Computed properties of TiHfZrTaSe8 (Cm)

This crystal was built from TiHf2TaSe8 (C2/m; itself made from HfSe2 by substitution) by replacing 50% of the Hf by Zr in an ordered pattern.

We optimised the atoms and lattice with plane-wave r2SCAN+D3(BJ) in VASP, keeping the symmetry. For comparison we relaxed it with rev-vdW-DF2 (VASP).

Computing times, on virtual CPUs of a shared Intel Xeon server
Method | k-points | One run
r2SCAN+D3(BJ) (VASP) | 8×8×8 | not given
r2SCAN+D3(BJ) (GPAW) | 8×8×8 | 73 min on 8 CPUs
rev-vdW-DF2 (VASP) | 8×8×8 | not given
MS-B86bl (VASP) | 8×8×8 | not given
One run is the wall time to compute the 12-atom cell from scratch, at fixed geometry with those k-points, plus any analysis of its bands, orbitals and charges, which differs between methods.

The density of states is a broadened average over interpolated bands, and can be 20% or more from the value at the Fermi level itself. The k-mesh alone can make changes of about 3% in the density of states, so its trend here is hardly resolved.

The crystal is monoclinic, Cm (No. 8), with a = 13.874 Å, b = 3.633 Å, c = 12.629 Å, β = 117.3°. Its sites are Ti 2a (0.5003, 0, 0.4996); Se 2a (0.6300, 0, 0.2260), 2a (0.3708, 0, 0.2744), 2a (0.1261, 0, 0.4861), 2a (0.8754, 0, 0.5162), 2a (0.6274, 0, 0.7273), 2a (0.3722, 0, 0.7724), 2a (0.1265, 0, 0.9831), 2a (0.8716, 0, 0.0143); Zr 2a (0.0006, 0, 0.2540); Hf 2a (0.9994, 0, 0.7459); Ta 2a (0.4997, 0, 0.0008).

Property | r2SCAN+D3(BJ) | rev-vdW-DF2
Formation energy (eV/atom) | −1.317 | −1.147
Volume per atom (Å³) | 23.57 | 23.27
Density of states within 0.4 eV of E_F (states/eV per atom) | 0.34 | 0.37

It has no band gap in r2SCAN+D3(BJ).